Relaxed structures: Ti3TaIn2

In Ti3TaIn2, one Ta atom in 4 was replaced by V, Nb or Hf. All runs used one cell of 24 atoms, in which the atoms and the lattice relaxed.

Ti3TaIn2 (P4/mmm), relaxed in HSE06:
{"group": "P4/mmm", "cell": {"a": 3.304, "c": 10.15}, "sites": [["In", "2h", 0.5, 0.5, 0.1781], ["Ta", "1d", 0.5, 0.5, 0.5], ["Ti", "1a", 0, 0, 0], ["Ti", "2g", 0, 0, 0.3527]]}

V substituting for Ta in Ti3TaIn2 (P4/mmm), 1 in 4, relaxed in r2SCAN:
{"group": "I4/mmm", "cell": {"a": 6.575, "c": 20.349}, "sites": [["In", "4e", 0, 0, 0.1584], ["In", "4e", 0, 0, 0.3374], ["In", "8g", 0, 0.5, 0.1606], ["Ta", "2a", 0, 0, 0], ["Ta", "4c", 0, 0.5, 0], ["Ti", "8f", 0.25, 0.25, 0.25], ["Ti", "16m", 0.2439, 0.2439, 0.4275], ["V", "2b", 0, 0, 0.5]]}

V substituting for Ta in Ti3TaIn2 (P4/mmm), 1 in 4, relaxed in PBEsol:
{"group": "I4/mmm", "cell": {"a": 6.521, "c": 20.157}, "sites": [["In", "4e", 0, 0, 0.1587], ["In", "4e", 0, 0, 0.3374], ["In", "8g", 0, 0.5, 0.1608], ["Ta", "2a", 0, 0, 0], ["Ta", "4c", 0, 0.5, 0], ["Ti", "8f", 0.25, 0.25, 0.25], ["Ti", "16m", 0.2443, 0.2443, 0.4276], ["V", "2b", 0, 0, 0.5]]}

V substituting for Ta in Ti3TaIn2 (P4/mmm), 1 in 4, relaxed in HSE06:
{"group": "I4/mmm", "cell": {"a": 6.549, "c": 20.438}, "sites": [["In", "4e", 0, 0, 0.1576], ["In", "4e", 0, 0, 0.3367], ["In", "8g", 0, 0.5, 0.1604], ["Ta", "2a", 0, 0, 0], ["Ta", "4c", 0, 0.5, 0], ["Ti", "8f", 0.25, 0.25, 0.25], ["Ti", "16m", 0.2418, 0.2418, 0.4282], ["V", "2b", 0, 0, 0.5]]}

Nb substituting for Ta in Ti3TaIn2 (P4/mmm), 1 in 4, relaxed in r2SCAN:
{"group": "I4/mmm", "cell": {"a": 6.631, "c": 20.233}, "sites": [["In", "4e", 0, 0, 0.1605], ["In", "4e", 0, 0, 0.3386], ["In", "8g", 0, 0.5, 0.161], ["Nb", "2b", 0, 0, 0.5], ["Ta", "2a", 0, 0, 0], ["Ta", "4c", 0, 0.5, 0], ["Ti", "8f", 0.25, 0.25, 0.25], ["Ti", "16m", 0.2489, 0.2489, 0.4262]]}

Nb substituting for Ta in Ti3TaIn2 (P4/mmm), 1 in 4, relaxed in PBEsol:
{"group": "I4/mmm", "cell": {"a": 6.576, "c": 20.034}, "sites": [["In", "4e", 0, 0, 0.1607], ["In", "4e", 0, 0, 0.3385], ["In", "8g", 0, 0.5, 0.1612], ["Nb", "2b", 0, 0, 0.5], ["Ta", "2a", 0, 0, 0], ["Ta", "4c", 0, 0.5, 0], ["Ti", "8f", 0.25, 0.25, 0.25], ["Ti", "16m", 0.2489, 0.2489, 0.4263]]}

Nb substituting for Ta in Ti3TaIn2 (P4/mmm), 1 in 4, relaxed in HSE06:
{"group": "I4/mmm", "cell": {"a": 6.611, "c": 20.296}, "sites": [["In", "4e", 0, 0, 0.1601], ["In", "4e", 0, 0, 0.3385], ["In", "8g", 0, 0.5, 0.1608], ["Nb", "2b", 0, 0, 0.5], ["Ta", "2a", 0, 0, 0], ["Ta", "4c", 0, 0.5, 0], ["Ti", "8f", 0.25, 0.25, 0.25], ["Ti", "16m", 0.248, 0.248, 0.4267]]}

Hf substituting for Ta in Ti3TaIn2 (P4/mmm), 1 in 4, relaxed in r2SCAN:
{"group": "I4/mmm", "cell": {"a": 6.646, "c": 20.332}, "sites": [["Hf", "2b", 0, 0, 0.5], ["In", "4e", 0, 0, 0.1643], ["In", "4e", 0, 0, 0.3407], ["In", "8g", 0, 0.5, 0.1614], ["Ta", "2a", 0, 0, 0], ["Ta", "4c", 0, 0.5, 0], ["Ti", "8f", 0.25, 0.25, 0.25], ["Ti", "16m", 0.2436, 0.2436, 0.0753]]}

Hf substituting for Ta in Ti3TaIn2 (P4/mmm), 1 in 4, relaxed in PBEsol:
{"group": "I4/mmm", "cell": {"a": 6.589, "c": 20.137}, "sites": [["Hf", "2b", 0, 0, 0.5], ["In", "4e", 0, 0, 0.1643], ["In", "4e", 0, 0, 0.3403], ["In", "8g", 0, 0.5, 0.1616], ["Ta", "2a", 0, 0, 0], ["Ta", "4c", 0, 0.5, 0], ["Ti", "8f", 0.25, 0.25, 0.25], ["Ti", "16m", 0.2439, 0.2439, 0.0751]]}

Hf substituting for Ta in Ti3TaIn2 (P4/mmm), 1 in 4, relaxed in HSE06:
{"group": "I4/mmm", "cell": {"a": 6.626, "c": 20.42}, "sites": [["Hf", "2b", 0, 0, 0.5], ["In", "4e", 0, 0, 0.1646], ["In", "4e", 0, 0, 0.3411], ["In", "8g", 0, 0.5, 0.1613], ["Ta", "2a", 0, 0, 0], ["Ta", "4c", 0, 0.5, 0], ["Ti", "8f", 0.25, 0.25, 0.25], ["Ti", "16m", 0.2427, 0.2427, 0.075]]}
